Orthorhombic Ge5SSe4 from first principles

The starting structure is that of GeSe (Fm-3m), with 1/5 of the Se replaced by S in one ordered arrangement.

Method
The geometry is from r2SCAN (VASP, 500 eV cutoff) under symmetry constraints. Values from PBEsol (VASP) and the machine-learned potential PET-MAD-S 1.6 follow a separate relaxation.

Computing times, on virtual CPUs of a shared Intel Xeon server
Method | k-points | One run
r2SCAN (VASP) | 8×8×8 | not given
r2SCAN (GPAW) | 8×8×8 | 14 min on 8 CPUs
PBEsol (VASP) | 8×8×8 | not given
PET-MAD-S 1.6 | n/a | under 1 s on 1 CPU
One run is the wall time to compute the 10-atom cell from scratch, at fixed geometry with those k-points, plus any analysis of its bands, orbitals and charges, which differs between methods.

A machine-learned potential finds that this structure, once disturbed, distorts and gains at least 26 meV per atom. The formation energy's elemental references include the S8 molecule.

Structure
data_Ge5SSe4
_symmetry_space_group_name_H-M 'Immm'
_symmetry_Int_Tables_number 71
_cell_length_a 3.94
_cell_length_b 5.577
_cell_length_c 19.694
_cell_angle_alpha 90
_cell_angle_beta 90
_cell_angle_gamma 90
loop_
_atom_site_label
_atom_site_fract_x
_atom_site_fract_y
_atom_site_fract_z
S1 0.5 0 0
Ge1 0 0 0.2989
Ge2 0 0 0.0955
Ge3 0 0 0.5
Se1 0 0.5 0.0996
Se2 0.5 0 0.1983

Properties
Method | Formation energy (eV/atom) | Volume per atom (Å³)
r2SCAN | −0.136 | 21.64
PBEsol | −0.239 | 21.03
PET-MAD-S 1.6 | −0.141 | 21.92

It has no band gap in r2SCAN.

Stability
At 0 K, PET-MAD-S 1.6 finds it unstable, with imaginary vibration at the zone centre (down to 143i cm⁻¹).